Relaxed structures: In6Ga2As5Sb3

In In6Ga2As5Sb3, one Sb atom in 6 (site 2 of 3) was replaced by P or Sn. All runs used one cell of 32 atoms, in which the atoms and the lattice relaxed.

In6Ga2As5Sb3 (started in Cm), relaxed in HSE06:
32
Lattice="-0.6635 4.3656 7.5164 0.6642 4.3661 -7.5167 -14.2939 -2.1841 -0.0018" pbc="T T T"
Sb -6.554 4.366 -5.63
In -12.973 2.182 -4.846
As -10.333 2.182 -4.676
In -2.369 2.183 -3.988
Ga -5.845 4.365 -3.063
As -3.386 4.366 -2.85
In -9.618 2.182 -2.112
Sb -6.8 2.182 -1.868
Sb -6.8 6.548 -1.868
In -13.24 0 -1.269
In -13.239 4.365 -1.269
As -10.615 -0.001 -0.962
As -10.615 4.365 -0.962
In -2.847 0 -0.252
In -2.847 4.365 -0.252
Sb -0.061 0.001 -0.009
Sb -0.06 4.367 -0.009
Ga -6.217 2.182 0.737
Ga -6.216 6.548 0.737
As -3.764 2.183 0.957
As -3.764 6.548 0.957
In -10.045 -0.001 1.643
In -10.045 4.365 1.643
Sb -7.218 4.365 1.886
In -13.637 2.181 2.67
As -10.997 2.182 2.841
In -3.032 2.182 3.528
As -0.376 2.183 3.743
As -0.375 6.549 3.743
Ga -6.509 4.365 4.453
As -4.05 4.365 4.667
In -10.282 2.182 5.405

In6Ga2As5Sb3 (started in Cm), relaxed in HISS:
32
Lattice="-0.661 4.3327 7.4738 0.6625 4.331 -7.4727 -14.2193 -2.1685 0.0004" pbc="T T T"
Sb -6.519 4.331 -5.593
In -12.903 2.162 -4.814
As -10.28 2.163 -4.647
In -2.356 2.164 -3.967
As 0.285 2.165 -3.748
Ga -5.809 4.331 -3.044
As -3.367 4.33 -2.831
In -9.57 2.163 -2.101
Sb -6.768 2.165 -1.855
Sb -6.768 6.497 -1.854
In -13.164 0 -1.261
In -13.163 4.332 -1.261
As -10.559 -0.003 -0.953
As -10.558 4.329 -0.953
In -2.832 -0.001 -0.252
In -2.832 4.331 -0.251
Sb -0.062 0.002 -0.005
Sb -0.062 4.334 -0.005
Ga -6.181 2.166 0.731
Ga -6.18 6.497 0.732
As -3.745 2.165 0.953
As -3.744 6.496 0.953
In -9.994 -0.002 1.635
In -9.993 4.33 1.635
Sb -7.18 4.331 1.88
In -13.564 2.163 2.66
As -10.941 2.164 2.827
In -3.018 2.165 3.506
As -0.377 2.166 3.726
Ga -6.471 4.332 4.429
As -4.029 4.331 4.642
In -10.232 2.164 5.372

P substituting for Sb (site 2 of 3) in In6Ga2As5Sb3 (Cm), 1 in 6, relaxed in r2SCAN:
32
Lattice="-0.6639 4.3299 7.4878 0.6637 4.3301 -7.4879 -14.2269 -2.1648 0.004" pbc="T T T"
P -6.493 4.331 -5.599
In -12.857 2.184 -4.825
As -10.22 2.198 -4.665
In -2.314 2.168 -3.971
Ga -5.866 4.329 -3.211
As -3.422 4.325 -2.88
In -9.56 2.157 -2.106
Sb -6.763 2.166 -1.854
Sb -6.77 6.496 -1.856
In -13.174 4.31 -1.26
In -13.143 0.017 -1.227
As -10.522 0.006 -0.906
As -10.566 4.323 -0.949
In -2.844 0 -0.259
In -2.975 4.33 -0.265
Sb -0.065 -0.003 0.001
Sb -0.163 4.33 -0.007
Ga -6.259 2.031 0.805
Ga -6.255 6.63 0.806
As -3.812 2.133 0.972
As -3.804 6.527 0.979
In -9.995 4.329 1.646
In -9.783 0.002 1.66
Sb -7.185 4.33 1.88
In -13.542 2.148 2.642
As -10.902 2.133 2.815
In -3.021 2.164 3.513
As -0.376 2.164 3.73
As -14.542 4.332 3.747
Ga -6.49 4.332 4.43
As -4.037 4.336 4.643
In -10.243 2.172 5.379

P substituting for Sb (site 2 of 3) in In6Ga2As5Sb3 (Cm), 1 in 6, relaxed in PBEsol:
32
Lattice="-0.6616 4.3127 7.4597 0.6616 4.314 -7.4605 -14.1588 -2.1566 0.0059" pbc="T T T"
P -6.468 4.314 -5.579
In -12.793 2.177 -4.807
As -10.167 2.19 -4.645
In -2.296 2.159 -3.954
Ga -5.845 4.313 -3.204
As -3.405 4.308 -2.872
In -9.508 2.148 -2.096
Sb -6.724 2.16 -1.844
Sb -6.733 6.469 -1.846
In -13.11 4.291 -1.254
In -13.082 0.02 -1.218
As -10.471 0.007 -0.9
As -10.511 4.305 -0.944
In -2.83 0 -0.259
In -2.973 4.313 -0.266
Sb -0.063 -0.004 0
Sb -0.173 4.315 -0.008
Ga -6.236 2.019 0.805
Ga -6.232 6.607 0.806
As -3.793 2.122 0.971
As -3.784 6.504 0.978
In -9.948 4.312 1.641
In -9.736 0.001 1.655
Sb -7.152 4.313 1.87
In -13.477 2.139 2.63
As -10.848 2.124 2.806
In -3.004 2.155 3.502
As -0.372 2.156 3.715
As -14.467 4.315 3.734
Ga -6.464 4.315 4.412
As -4.016 4.319 4.624
In -10.193 2.163 5.362

P substituting for Sb (site 2 of 3) in In6Ga2As5Sb3 (Cm), 1 in 6, relaxed in HSE06:
32
Lattice="-0.6584 4.334 7.4684 0.6596 4.3345 -7.4686 -14.2081 -2.169 -0.0034" pbc="T T T"
P -6.494 4.333 -5.589
In -12.851 2.183 -4.821
As -10.212 2.196 -4.661
In -2.31 2.168 -3.961
Ga -5.861 4.332 -3.2
As -3.41 4.329 -2.876
In -9.551 2.158 -2.104
Sb -6.759 2.166 -1.855
Sb -6.765 6.502 -1.857
In -13.166 4.317 -1.254
In -13.139 0.018 -1.22
As -10.553 4.326 -0.956
As -10.513 0.004 -0.913
In -2.829 0 -0.257
In -2.958 4.333 -0.264
Sb -0.057 0 -0.003
Sb -0.154 4.339 -0.012
Ga -6.251 2.032 0.8
Ga -6.246 6.633 0.801
As -3.799 2.134 0.965
As -3.789 6.532 0.971
In -9.777 -0.001 1.65
In -9.979 4.332 1.635
Sb -7.176 4.332 1.87
In -13.531 2.149 2.628
As -10.887 2.135 2.799
In -3.009 2.165 3.503
As -0.367 2.166 3.72
As -14.518 4.334 3.73
Ga -6.479 4.335 4.419
As -4.021 4.338 4.629
In -10.229 2.172 5.363

P substituting for Sb (site 2 of 3) in In6Ga2As5Sb3 (Cm), 1 in 6, relaxed in HISS:
32
Lattice="-0.6553 4.3008 7.4208 0.6568 4.2999 -7.4201 -14.1289 -2.1526 -0.0023" pbc="T T T"
P -6.456 4.299 -5.551
In -12.775 2.164 -4.789
As -10.155 2.178 -4.63
In -2.299 2.151 -3.937
As -13.785 -0.001 -3.713
Ga -5.827 4.298 -3.178
As -3.392 4.295 -2.854
In -9.499 2.141 -2.091
Sb -6.724 2.148 -1.842
Sb -6.73 6.451 -1.844
In -13.059 0.017 -1.216
In -13.089 4.283 -1.248
As -10.453 0.004 -0.905
As -10.496 4.291 -0.947
In -2.814 0 -0.254
In -2.938 4.299 -0.262
Sb -0.06 0.001 -0.003
Sb -0.151 4.303 -0.009
Ga -6.216 2.016 0.794
Ga -6.21 6.581 0.796
As -3.779 2.118 0.959
As -3.769 6.481 0.966
In -9.721 -0.001 1.641
In -9.923 4.297 1.626
Sb -7.137 4.299 1.86
In -13.452 2.131 2.614
As -10.827 2.118 2.784
In -2.994 2.148 3.479
As -0.368 2.148 3.696
Ga -6.44 4.301 4.39
As -3.999 4.304 4.601
In -10.173 2.155 5.329

Sn substituting for Sb (site 2 of 3) in In6Ga2As5Sb3 (Cm), 1 in 6, relaxed in r2SCAN:
32
Lattice="-0.68 4.3258 7.5363 0.6766 4.3489 -7.5499 -14.3748 -2.1631 0.0218" pbc="T T T"
Sn -6.607 4.352 -5.641
In -13.04 2.174 -4.841
As -10.41 2.189 -4.677
In -2.397 2.176 -4.005
As 0.257 2.175 -3.79
Ga -5.858 4.336 -3.116
As -3.413 4.347 -2.845
In -9.674 2.165 -2.119
Sb -6.839 2.191 -1.859
Sb -6.841 6.497 -1.869
In -13.292 0.002 -1.284
In -13.28 4.348 -1.275
As -10.689 0.006 -0.939
As -10.664 4.347 -0.949
In -2.867 0.001 -0.254
In -2.83 4.337 -0.262
Sb -0.074 0.003 -0.002
Sb -0.048 4.339 -0.003
Ga -6.233 2.132 0.745
Ga -6.235 6.533 0.74
As -3.789 2.183 0.962
As -3.795 6.496 0.952
In -10.061 0.001 1.67
In -10.117 4.34 1.669
Sb -7.265 4.336 1.889
In -13.71 2.174 2.71
As -11.081 2.164 2.868
In -3.06 2.163 3.54
As -0.399 2.165 3.761
Ga -6.563 4.331 4.468
As -4.108 4.332 4.684
In -10.349 2.175 5.425

Sn substituting for Sb (site 2 of 3) in In6Ga2As5Sb3 (Cm), 1 in 6, relaxed in PBEsol:
32
Lattice="-0.6741 4.3219 7.5099 0.673 4.3314 -7.5155 -14.3087 -2.1616 0.0167" pbc="T T T"
Sn -6.58 4.333 -5.62
In -12.977 2.162 -4.822
As -10.356 2.175 -4.659
In -2.389 2.166 -3.987
As 0.255 2.166 -3.777
Ga -5.836 4.327 -3.1
As -3.395 4.332 -2.831
In -9.626 2.154 -2.11
Sb -6.806 6.476 -1.854
Sb -6.806 2.182 -1.85
In -13.23 -0.003 -1.284
In -13.213 4.335 -1.271
As -10.636 0.001 -0.936
As -10.608 4.331 -0.943
In -2.86 0 -0.254
In -2.817 4.327 -0.255
Sb -0.075 0.002 -0.002
Sb -0.044 4.327 0.001
Ga -6.215 6.52 0.749
Ga -6.21 2.131 0.752
As -3.768 2.177 0.96
As -3.775 6.478 0.954
In -10.02 -0.001 1.66
In -10.067 4.327 1.664
Sb -7.232 4.326 1.879
In -13.643 2.169 2.699
As -11.023 2.156 2.856
In -3.045 2.161 3.528
As -0.394 2.163 3.746
Ga -6.538 4.323 4.45
As -4.085 4.323 4.667
In -10.295 2.172 5.403

Sn substituting for Sb (site 2 of 3) in In6Ga2As5Sb3 (Cm), 1 in 6, relaxed in HSE06:
32
Lattice="-0.6647 4.3504 7.5109 0.6658 4.351 -7.5111 -14.4034 -2.1771 -0.009" pbc="T T T"
Sn -6.651 4.35 -5.634
In -13.078 2.168 -4.845
As -10.443 2.178 -4.681
In -2.394 2.174 -3.988
As 0.258 2.175 -3.771
Ga -5.855 4.35 -3.093
As -3.411 4.353 -2.836
In -9.708 2.164 -2.126
Sb -6.87 2.185 -1.864
Sb -6.869 6.514 -1.865
In -13.331 -0.006 -1.292
In -13.315 4.354 -1.277
As -10.72 -0.003 -0.965
As -10.692 4.351 -0.965
In -2.86 -0.001 -0.256
In -2.819 4.352 -0.252
Sb -0.07 0.001 -0.007
Sb -0.041 4.351 -0.002
Ga -6.229 2.15 0.75
Ga -6.232 6.547 0.748
As -3.788 6.515 0.949
As -3.783 2.187 0.952
In -10.097 -0.002 1.639
In -10.136 4.35 1.646
Sb -7.283 4.349 1.871
In -13.735 2.18 2.674
As -11.102 2.17 2.832
In -3.043 2.177 3.526
As -0.383 2.177 3.747
Ga -6.557 4.349 4.446
As -4.097 4.348 4.662
In -10.368 2.184 5.386
